Relaxed structures: TaSnSe2

In TaSnSe2, one Ta atom in 8 was replaced by V or Hf. All runs used one cell of 32 atoms, in which the atoms and the lattice relaxed.

V substituting for Ta in TaSnSe2 (P63/mmc), 1 in 8, relaxed in r2SCAN:
{"group": "P-6m2", "cell": {"a": 6.855, "c": 18.407}, "sites": [["Se", "2h", "1/3", "2/3", 0.0891], ["Se", "2h", "1/3", "2/3", 0.4096], ["Se", "6n", 0.3245, 0.1622, 0.0883], ["Se", "6n", 0.333, 0.1665, 0.4096], ["Sn", "2h", "1/3", "2/3", 0.2495], ["Sn", "6n", 0.3284, 0.1642, 0.2486], ["Ta", "1f", "2/3", "1/3", 0.5], ["Ta", "3j", 0.5022, 0.0043, 0], ["Ta", "3k", 0.1668, 0.3335, 0.5], ["V", "1a", 0, 0, 0]]}

V substituting for Ta in TaSnSe2 (P63/mmc), 1 in 8, relaxed in PBEsol:
{"group": "P-6m2", "cell": {"a": 6.758, "c": 18.295}, "sites": [["Se", "2h", "1/3", "2/3", 0.091], ["Se", "2h", "1/3", "2/3", 0.4089], ["Se", "6n", 0.3238, 0.1619, 0.0888], ["Se", "6n", 0.3334, 0.1667, 0.4084], ["Sn", "2h", "1/3", "2/3", 0.2503], ["Sn", "6n", 0.3308, 0.1654, 0.2483], ["Ta", "1f", "2/3", "1/3", 0.5], ["Ta", "3j", 0.5003, 0.0007, 0], ["Ta", "3k", 0.1662, 0.3325, 0.5], ["V", "1a", 0, 0, 0]]}

V substituting for Ta in TaSnSe2 (P63/mmc), 1 in 8, relaxed in HSE06:
{"group": "P-6m2", "cell": {"a": 6.816, "c": 18.377}, "sites": [["Se", "2h", "1/3", "2/3", 0.0891], ["Se", "2h", "1/3", "2/3", 0.4089], ["Se", "6n", 0.3233, 0.1616, 0.0883], ["Se", "6n", 0.3327, 0.1663, 0.4096], ["Sn", "2h", "1/3", "2/3", 0.2488], ["Sn", "6n", 0.3271, 0.1635, 0.2488], ["Ta", "1f", "2/3", "1/3", 0.5], ["Ta", "3j", 0.5026, 0.0052, 0], ["Ta", "3k", 0.1678, 0.3356, 0.5], ["V", "1a", 0, 0, 0]]}

Hf substituting for Ta in TaSnSe2 (P63/mmc), 1 in 8, relaxed in r2SCAN:
{"group": "P-6m2", "cell": {"a": 6.916, "c": 18.433}, "sites": [["Hf", "1a", 0, 0, 0], ["Se", "2h", "1/3", "2/3", 0.0878], ["Se", "2h", "1/3", "2/3", 0.4099], ["Se", "6n", 0.3333, 0.1667, 0.4105], ["Se", "6n", 0.3377, 0.1689, 0.0914], ["Sn", "2h", "1/3", "2/3", 0.248], ["Sn", "6n", 0.3334, 0.1667, 0.2508], ["Ta", "1f", "2/3", "1/3", 0.5], ["Ta", "3j", 0.5041, 0.0082, 0], ["Ta", "3k", 0.1674, 0.3347, 0.5]]}

Hf substituting for Ta in TaSnSe2 (P63/mmc), 1 in 8, relaxed in PBEsol:
{"group": "P-6m2", "cell": {"a": 6.815, "c": 18.334}, "sites": [["Hf", "1a", 0, 0, 0], ["Se", "2h", "1/3", "2/3", 0.0892], ["Se", "2h", "1/3", "2/3", 0.409], ["Se", "6n", 0.3334, 0.1667, 0.4094], ["Se", "6n", 0.3378, 0.1689, 0.0925], ["Sn", "2h", "1/3", "2/3", 0.2483], ["Sn", "6n", 0.3345, 0.1672, 0.2503], ["Ta", "1f", "2/3", "1/3", 0.5], ["Ta", "3j", 0.5031, 0.0061, 0], ["Ta", "3k", 0.167, 0.3341, 0.5]]}

Hf substituting for Ta in TaSnSe2 (P63/mmc), 1 in 8, relaxed in HISS:
{"group": "P-6m2", "cell": {"a": 6.869, "c": 18.368}, "sites": [["Hf", "1a", 0, 0, 0], ["Se", "2h", "1/3", "2/3", 0.0868], ["Se", "2h", "1/3", "2/3", 0.4091], ["Se", "6n", 0.3326, 0.1663, 0.411], ["Se", "6n", 0.3379, 0.169, 0.0916], ["Sn", "2h", "1/3", "2/3", 0.2473], ["Sn", "6n", 0.3295, 0.1647, 0.2528], ["Ta", "1f", "2/3", "1/3", 0.5], ["Ta", "3j", 0.5059, 0.0118, 0], ["Ta", "3k", 0.1693, 0.3387, 0.5]]}

Hf substituting for Ta in TaSnSe2 (P63/mmc), 1 in 8, relaxed in HSE06:
{"group": "P-6m2", "cell": {"a": 6.882, "c": 18.421}, "sites": [["Hf", "1a", 0, 0, 0], ["Se", "2h", "1/3", "2/3", 0.0873], ["Se", "2h", "1/3", "2/3", 0.4092], ["Se", "6n", 0.3329, 0.1664, 0.4107], ["Se", "6n", 0.3381, 0.169, 0.0917], ["Sn", "2h", "1/3", "2/3", 0.2477], ["Sn", "6n", 0.3307, 0.1654, 0.2522], ["Ta", "1f", "2/3", "1/3", 0.5], ["Ta", "3j", 0.5052, 0.0105, 0], ["Ta", "3k", 0.1685, 0.3371, 0.5]]}
